Relaxed structures: Nb5C2N3

Biaxial strain was applied to Nb5C2N3 in the (10-10) plane. Positive strain is tensile. Indices refer to the conventional cell of the ordered crystal (R-3m). On the cubic axes of the simpler crystal in which C and N aren't told apart, (10-10) is of the type {211}. The atoms and the rest of the lattice relaxed, so that the only stress is the imposed one.

Nb5C2N3 (R-3m), unstable to distortion according to a learned potential, relaxed in PBE (VASP):
{"group": "R-3m", "cell": {"a": 3.137, "c": 38.8}, "sites": [["C", "6c", 0, 0, 0.4002], ["N", "3a", 0, 0, 0], ["N", "6c", 0, 0, 0.1998], ["Nb", "3b", 0, 0, 0.5], ["Nb", "6c", 0, 0, 0.0984], ["Nb", "6c", 0, 0, 0.2981]]}

Nb5C2N3 (R-3m), -1% biaxial strain in the (10-10) plane, relaxed in PBE (VASP):
{"group": "C2/m", "cell": {"a": 5.476, "b": 3.105, "c": 12.923, "beta": 97.79}, "sites": [["C", "4i", 0.1002, 0.5, 0.7992], ["N", "2a", 0, 0, 0], ["N", "4i", 0.2005, 0, 0.5992], ["Nb", "2d", 0, 0.5, 0.5], ["Nb", "4i", 0.0977, 0, 0.2959], ["Nb", "4i", 0.2015, 0.5, 0.1053]]}

Nb5C2N3 (R-3m), -0.5% biaxial strain in the (10-10) plane, relaxed in PBE (VASP):
{"group": "C2/m", "cell": {"a": 5.454, "b": 3.121, "c": 12.991, "beta": 97.88}, "sites": [["C", "4i", 0.1, 0.5, 0.7992], ["N", "2a", 0, 0, 0], ["N", "4i", 0.2002, 0, 0.5993], ["Nb", "2d", 0, 0.5, 0.5], ["Nb", "4i", 0.0981, 0, 0.2956], ["Nb", "4i", 0.2016, 0.5, 0.1055]]}

Nb5C2N3 (R-3m), +0.5% biaxial strain in the (10-10) plane, relaxed in PBE (VASP):
{"group": "C2/m", "cell": {"a": 5.412, "b": 3.152, "c": 13.127, "beta": 98.04}, "sites": [["C", "4i", 0.0994, 0.5, 0.7993], ["N", "2a", 0, 0, 0], ["N", "4i", 0.1994, 0, 0.5995], ["Nb", "2d", 0, 0.5, 0.5], ["Nb", "4i", 0.0987, 0, 0.295], ["Nb", "4i", 0.2023, 0.5, 0.106]]}

Nb5C2N3 (R-3m), +1% biaxial strain in the (10-10) plane, relaxed in PBE (VASP):
{"group": "C2/m", "cell": {"a": 5.392, "b": 3.168, "c": 13.194, "beta": 98.11}, "sites": [["C", "4i", 0.0991, 0.5, 0.7993], ["N", "2a", 0, 0, 0], ["N", "4i", 0.1991, 0, 0.5996], ["Nb", "2d", 0, 0.5, 0.5], ["Nb", "4i", 0.0989, 0, 0.2947], ["Nb", "4i", 0.2029, 0.5, 0.1062]]}

Nb5C2N3 (R-3m), +1% biaxial strain in the (10-10) plane, other dimensions held, relaxed in PBE (VASP):
{"group": "C2/m", "cell": {"a": 5.433, "b": 3.168, "c": 13.188, "beta": 97.89}, "sites": [["C", "4i", 0.0995, 0.5, 0.7993], ["N", "2a", 0, 0, 0], ["N", "4i", 0.1995, 0, 0.5995], ["Nb", "2d", 0, 0.5, 0.5], ["Nb", "4i", 0.0978, 0, 0.2946], ["Nb", "4i", 0.2031, 0.5, 0.1063]]}
